Relaxed structures: Ag7In6

Films of Ag7In6 with (10-11) faces were cut to different thicknesses. Each has the bulk's composition, and bare surfaces. The in-plane lattice was held at the bulk's, and all atoms relaxed.

Ag7In6 (R-3m), relaxed in r2SCAN+D4:
{"group": "R-3m", "cell": {"a": 5.68, "c": 28.406}, "sites": [["Ag", "3a", 0, 0, 0], ["Ag", "18h", 0.0004, 0.5002, 0.4138], ["In", "6c", 0, 0, 0.1672], ["In", "6c", 0, 0, 0.3422], ["In", "6c", 0, 0, 0.4482]]}

The (10-11) surface of Ag7In6 (R-3m), 4.8 Å film, relaxed in r2SCAN:
13
Lattice="5.7137 0 0 -2.8568 9.6444 0 0 0 17.3025" pbc="T T F"
In 2.857 6.17 6.409
Ag 0 6.701 6.749
In 2.857 9.047 7.083
In 0 4.109 7.951
Ag 1.42 1.636 8.114
Ag 4.293 1.636 8.114
Ag 0 8.823 8.651
Ag -1.437 6.366 9.188
Ag 1.437 6.366 9.188
In 2.857 3.893 9.352
In 2.857 8.599 10.219
Ag 2.857 1.3 10.554
In 0 1.832 10.894

The (10-11) surface of Ag7In6 (R-3m), 4.8 Å film, relaxed in PBEsol:
13
Lattice="5.624 0 0 -2.812 9.6343 0 0 0 17.3025" pbc="T T F"
In 2.812 6.065 6.535
Ag 0 6.724 6.799
In 2.812 8.987 7.095
In 0 4.111 7.912
Ag 1.401 1.63 8.075
Ag 4.223 1.63 8.075
Ag 0 8.814 8.651
Ag -1.411 6.363 9.227
Ag 1.411 6.363 9.227
In 2.812 3.882 9.391
In 2.812 8.641 10.208
Ag 2.812 1.27 10.504
In 0 1.928 10.768

The (10-11) surface of Ag7In6 (R-3m), 4.8 Å film, relaxed in r2SCAN+D4:
13
Lattice="5.6827 0 0 -2.8414 9.6022 0 0 0 17.3025" pbc="T T F"
In 2.841 6.069 6.453
Ag 0 6.692 6.765
In 2.841 8.968 7.083
In 0 4.101 7.922
Ag 1.414 1.629 8.077
Ag 4.268 1.629 8.077
Ag 0 8.784 8.651
Ag -1.427 6.338 9.226
Ag 1.427 6.338 9.226
In 2.841 3.866 9.381
In 2.841 8.601 10.219
Ag 2.841 1.275 10.537
In 0 1.898 10.849

The (10-11) surface of Ag7In6 (R-3m), 9.6 Å film, relaxed in r2SCAN:
26
Lattice="5.7137 0 0 -2.8568 9.6444 0 0 0 22.1031" pbc="T T F"
In 2.857 6.308 6.285
Ag 0 6.921 6.717
In 2.857 9.049 7.518
In 0 4.317 7.674
Ag 1.395 1.847 8.143
Ag 4.318 1.847 8.143
Ag 0 9.097 8.537
In 2.857 4.156 9.012
Ag -1.434 6.658 9.205
Ag 1.434 6.658 9.205
Ag 2.857 1.577 10.56
In 2.857 8.77 10.657
In 0 2.177 10.871
In 0 5.003 11.232
In 0 8.055 11.446
Ag 2.857 5.603 11.543
Ag 1.434 0.522 12.898
Ag 4.279 0.522 12.898
In 2.857 3.024 13.091
Ag 2.857 7.728 13.566
Ag -1.395 5.333 13.96
Ag 1.395 5.333 13.96
In 0 2.863 14.429
In 0 7.776 14.585
Ag 0 0.26 15.386
In 2.857 0.872 15.818

The (10-11) surface of Ag7In6 (R-3m), 9.6 Å film, relaxed in PBEsol:
26
Lattice="5.624 0 0 -2.812 9.6343 0 0 0 22.1031" pbc="T T F"
In 2.812 6.231 6.425
Ag 0 6.855 6.773
In 2.812 9.034 7.522
In 0 4.276 7.762
Ag 1.383 1.826 8.161
Ag 4.241 1.826 8.161
Ag 0 9.046 8.522
In 2.812 4.093 9.207
Ag -1.408 6.631 9.233
Ag 1.408 6.631 9.233
Ag 2.812 1.434 10.536
In 2.812 8.775 10.636
In 0 2.182 10.826
In 0 4.991 11.277
In 0 8.032 11.468
Ag 2.812 5.739 11.567
Ag 1.408 0.542 12.87
Ag 4.216 0.542 12.87
In 2.812 3.079 12.896
Ag 2.812 7.761 13.581
Ag -1.383 5.347 13.942
Ag 1.383 5.347 13.942
In 0 2.897 14.341
In 0 7.774 14.581
Ag 0 0.318 15.33
In 2.812 0.942 15.678

The (10-11) surface of Ag7In6 (R-3m), 9.6 Å film, relaxed in r2SCAN+D4:
26
Lattice="5.6827 0 0 -2.8414 9.6022 0 0 0 22.1031" pbc="T T F"
In 2.841 6.201 6.326
Ag 0 6.933 6.751
In 2.841 8.979 7.483
In 0 4.303 7.655
Ag 1.386 1.825 8.134
Ag 4.297 1.825 8.134
Ag 0 9.054 8.616
In 2.841 4.125 9.015
Ag -1.425 6.617 9.233
Ag 1.425 6.617 9.233
Ag 2.841 1.598 10.56
In 2.841 8.754 10.61
In 0 2.177 10.856
In 0 4.972 11.247
Ag 2.841 5.551 11.543
In 0 7.997 11.493
Ag 1.425 0.532 12.87
Ag 4.258 0.532 12.87
In 2.841 3.024 13.088
Ag 2.841 7.698 13.487
Ag -1.386 5.324 13.969
Ag 1.386 5.324 13.969
In 0 2.846 14.448
In 0 7.772 14.62
Ag 0 0.216 15.352
In 2.841 0.948 15.777

The (10-11) surface of Ag7In6 (R-3m), 14.4 Å film, relaxed in r2SCAN:
39
Lattice="5.7137 0 0 -2.8568 9.6444 0 0 0 26.9037" pbc="T T F"
In 2.857 6.375 6.35
Ag 0 6.927 6.641
In 2.857 9.222 7.535
In 0 4.419 7.666
Ag 1.421 1.998 8.139
Ag 4.292 1.998 8.139
Ag 0 9.214 8.181
In 2.857 4.269 9.12
Ag -1.414 6.888 9.176
Ag 1.414 6.888 9.176
Ag 2.857 1.229 10.505
In 0 2.287 10.737
In 2.857 8.94 10.705
In 0 5.12 11.189
Ag 2.857 5.931 11.462
In 0 8.068 11.847
In 2.857 3.312 12.571
Ag 1.438 0.81 12.997
Ag 4.275 0.81 12.997
Ag 2.857 8.002 13.452
Ag -1.418 5.549 13.907
Ag 1.418 5.549 13.907
In 0 3.047 14.333
In 0 7.936 15.057
Ag 0 0.428 15.442
In 2.857 1.239 15.715
In 2.857 4.072 16.166
In 2.857 7.063 16.198
Ag 0 5.13 16.399
Ag -1.414 9.116 17.727
Ag 1.414 9.116 17.727
In 0 2.09 17.784
Ag 0 6.789 18.723
Ag 1.436 4.361 18.765
Ag 4.278 4.361 18.765
In 2.857 1.94 19.237
In 2.857 6.781 19.368
Ag 0 9.076 20.263
In 2.857 9.628 20.553

The (10-11) surface of Ag7In6 (R-3m), 14.4 Å film, relaxed in PBEsol:
39
Lattice="5.624 0 0 -2.812 9.6343 0 0 0 26.9037" pbc="T T F"
In 2.812 6.306 6.512
Ag 0 6.898 6.754
In 2.812 9.204 7.558
In 0 4.385 7.751
Ag 1.402 1.973 8.202
Ag 4.222 1.973 8.202
Ag 0 9.177 8.278
In 2.812 4.227 9.236
Ag -1.391 6.861 9.252
Ag 1.391 6.861 9.252
Ag 2.812 1.208 10.543
In 2.812 8.945 10.699
In 0 2.299 10.765
In 0 5.108 11.248
Ag 2.812 5.943 11.509
In 0 8.059 11.858
In 2.812 3.309 12.574
Ag 1.413 0.804 12.987
Ag 4.211 0.804 12.987
Ag 2.812 7.993 13.452
Ag -1.399 5.548 13.917
Ag 1.399 5.548 13.917
In 0 3.044 14.33
In 0 7.928 15.045
Ag 0 0.409 15.394
In 2.812 1.245 15.656
In 2.812 4.054 16.139
In 2.812 7.041 16.205
Ag 0 5.144 16.361
In 0 2.126 17.668
Ag -1.391 9.126 17.652
Ag 1.391 9.126 17.652
Ag 0 6.81 18.625
Ag 1.41 4.38 18.702
Ag 4.214 4.38 18.702
In 2.812 1.967 19.153
In 2.812 6.783 19.346
Ag 0 9.089 20.149
In 0 0.046 20.391

The (10-11) surface of Ag7In6 (R-3m), 14.4 Å film, relaxed in r2SCAN+D4:
39
Lattice="5.6827 0 0 -2.8414 9.6022 0 0 0 26.9037" pbc="T T F"
In 2.841 6.289 6.392
Ag 0 6.903 6.663
In 2.841 9.156 7.528
In 0 4.398 7.691
Ag 1.411 1.977 8.147
Ag 4.272 1.977 8.147
Ag 0 9.163 8.224
In 2.841 4.229 9.165
Ag -1.406 6.844 9.202
Ag 1.406 6.844 9.202
Ag 2.841 1.233 10.517
In 0 2.282 10.745
In 2.841 8.908 10.7
In 0 5.093 11.211
Ag 2.841 5.908 11.478
In 0 8.028 11.85
In 2.841 3.298 12.585
Ag 1.431 0.802 12.992
Ag 4.252 0.802 12.992
Ag 2.841 7.967 13.452
Ag -1.41 5.529 13.912
Ag 1.41 5.529 13.912
In 0 3.034 14.319
In 0 7.906 15.053
Ag 0 0.423 15.425
In 2.841 1.239 15.693
In 2.841 4.05 16.158
In 2.841 7.025 16.203
Ag 0 5.098 16.387
In 0 2.102 17.739
Ag -1.406 9.089 17.701
Ag 1.406 9.089 17.701
Ag 0 6.77 18.679
Ag 1.431 4.354 18.757
Ag 4.252 4.354 18.757
In 2.841 1.933 19.213
In 2.841 6.777 19.376
Ag 0 9.03 20.241
In 0 0.042 20.512
